Sn2PtSSe5 (Cm)

The starting structure is that of SnSe2 (P-3m1), with 1/6 of the Se replaced by S and 1/3 of the Sn replaced by Pt in one ordered arrangement.

rev-vdW-DF2: plane-wave DFT (VASP), gave the structure
r2SCAN: meta-GGA DFT (VASP), at the rev-vdW-DF2 geometry

Computing times, on virtual CPUs of a shared server
Method | k-points | One run
rev-vdW-DF2 (VASP) | 7×7×3 | 2.8 min on 2 CPUs
r2SCAN (VASP) | 7×7×3 | 7.2 min on 1 CPU
One run is the wall time to compute the 9-atom cell from scratch, at fixed geometry with those k-points, plus any analysis of its bands, orbitals and charges, which differs between methods.

Spin-orbit coupling is left out of the properties listed below, though the crystal holds Pt. The formation energy's elemental references include the S8 molecule. In rev-vdW-DF2, the conduction edge lies off the points of symmetry and was only roughly located, which at times puts the electron mass 10% or more off.

Property | Method and value
Band gap (eV) | rev-vdW-DF2 gives 0.45, r2SCAN gives 0.74
Formation energy (eV/atom) | rev-vdW-DF2 gives −0.374
Volume per atom (Å³) | rev-vdW-DF2 gives 24.78
Harmonic-mean electron mass (m_e) | rev-vdW-DF2 gives 0.503, r2SCAN gives 0.503

In rev-vdW-DF2 the gap is indirect; the valence edge is mainly Se p; the conduction edge is mainly Pt d and Se p.

data_Sn2PtSSe5
_symmetry_space_group_name_H-M 'Cm'
_symmetry_Int_Tables_number 8
_cell_length_a 13.838
_cell_length_b 3.784
_cell_length_c 8.772
_cell_angle_alpha 90
_cell_angle_beta 103.87
_cell_angle_gamma 90
loop_
_atom_site_label
_atom_site_fract_x
_atom_site_fract_y
_atom_site_fract_z
S1 0.7171 0 0.6402
Se1 0.3127 0 0.3687
Se2 0.024 0 0.3232
Se3 0.9565 0 0.6867
Se4 0.6412 0 0.0172
Se5 0.3508 0 0.9594
Sn1 0.9964 0 0.0057
Sn2 0.6688 0 0.3349
Pt1 0.3324 0 0.6639

Pt has 2 S at 2.45 and 4 Se at 2.53 to 2.54 Å.